Relaxed structures: MoPI

Sheets with different numbers of (0001) layers were taken from layered MoPI, stacked as in the bulk. Indices refer to the conventional cell of the ordered crystal (P63mc). Each sheet stands free in vacuum, and its atoms and in-plane lattice relaxed.

A sheet of MoPI (P63mc), 1 layer, relaxed in r2SCAN+rVV10 (VASP):
3
Lattice="3.4506 0 0 -1.7253 2.9883 0 0 0 16.4884" pbc="T T F"
P 0 1.992 6.575
Mo 1.725 0.996 7.909
I 0 1.992 9.987

A sheet of MoPI (P63mc), 2 layers, relaxed in r2SCAN+rVV10 (VASP):
6
Lattice="3.4092 0 0 -1.7046 2.9525 0 0 0 22.7902" pbc="T T F"
P 0 1.968 6.506
Mo 1.705 0.984 7.917
I 0 1.968 9.936
P 1.705 0.984 12.863
Mo 0 1.968 14.291
I 1.705 0.984 16.332

A sheet of MoPI (P63mc), 4 layers, relaxed in r2SCAN+rVV10 (VASP):
12
Lattice="3.3976 0 0 -1.6988 2.9424 0 0 0 35.3937" pbc="T T F"
P 0 1.962 6.462
Mo 1.699 0.981 7.887
I 0 1.962 9.9
P 1.699 0.981 12.805
Mo 0 1.962 14.263
I 1.699 0.981 16.253
P 0 1.962 19.141
Mo 1.699 0.981 20.594
I 0 1.962 22.593
P 1.699 0.981 25.501
Mo 0 1.962 26.934
I 1.699 0.981 28.982

A sheet of MoPI (P63mc), 4 layers, relaxed in rev-vdW-DF2 (VASP):
12
Lattice="3.3827 0 0 -1.6914 2.9295 0 0 0 35.3937" pbc="T T F"
P 0 1.953 6.502
Mo 1.691 0.977 7.949
I 0 1.953 9.973
P 1.691 0.977 12.803
Mo 0 1.953 14.283
I 1.691 0.977 16.286
P 0 1.953 19.107
Mo 1.691 0.977 20.581
I 0 1.953 22.592
P 1.691 0.977 25.423
Mo 0 1.953 26.881
I 1.691 0.977 28.932
